Tetragonal Ti2RhSi2 from first principles

The starting structure is a calculated one from the Alexandria database (agm003018969).

Method
We optimised the atoms and lattice with plane-wave r2SCAN in our DFT code, keeping the symmetry. We then ran the hybrid HSE06 (our DFT code) on the result. For comparison we relaxed it with PBEsol (our DFT code) and the machine-learned potential MACE-MPA-0.

Computing times, on virtual CPUs of a shared AMD EPYC server
Method | k-points | One run
r2SCAN (our DFT code) | 6×6×9 | 36 s on 1 CPU
r2SCAN (VASP) | 6×6×9 | not given
PBEsol (our DFT code) | 6×6×9 | 24 s on 1 CPU
r2SCAN+SOC (our DFT code) | 6×6×9 | 64 s on 2 CPUs
HSE06 (our DFT code) | 6×6×9 | 48 s on 8 CPUs
MACE-MPA-0 | n/a | under 1 s on 1 CPU
One run is the wall time to compute the 10-atom cell from scratch, at fixed geometry with those k-points, plus any analysis of its bands, orbitals and charges, which differs between methods.

HSE06 tends to make a metal's bands too wide and its moments too large, so a GGA is often nearer to measurement. The density of states is a broadened average over interpolated bands, and can be 20% or more from the value at the Fermi level itself.

Structure
The crystal is tetragonal (P4/mbm). Its primitive cell in fractional coordinates:
a, b, c = 6.108, 6.108, 3.892 Å; α, β, γ = 90°, 90°, 90°
Si 0.362 0.862 0.5
Si 0.638 0.138 0.5
Si 0.138 0.362 0.5
Si 0.862 0.638 0.5
Ti 0.1637 0.6637 0
Ti 0.8363 0.3363 0
Ti 0.3363 0.1637 0
Ti 0.6637 0.8363 0
Rh 0 0 0.5
Rh 0.5 0.5 0.5

Properties
Property | r2SCAN | HSE06 | PBEsol | MACE-MPA-0
Formation energy (eV/atom) | −0.939 | n/a | −0.958 | −0.872
Volume per atom (Å³) | 14.52 | n/a | 14.31 | 14.54
Bulk modulus (GPa) | n/a | n/a | 183 | 154
Density of states at E_F (states/eV per atom) | 0.50 | 0.31 | 0.57 | n/a
Shear modulus (GPa) | n/a | n/a | 119 | 82
Debye temperature from elasticity (K) | n/a | n/a | 609 | 511
Highest phonon at Γ (cm⁻¹) | n/a | n/a | 466 | 385

It has no band gap in r2SCAN, and the states at the Fermi level are mainly Ti d. It has none in HSE06 either.

Stability
At 0 K, PBEsol finds no imaginary vibration at the zone centre, though MACE-MPA-0 finds it unstable, with imaginary vibration in a supercell of 80 atoms (down to 70i cm⁻¹).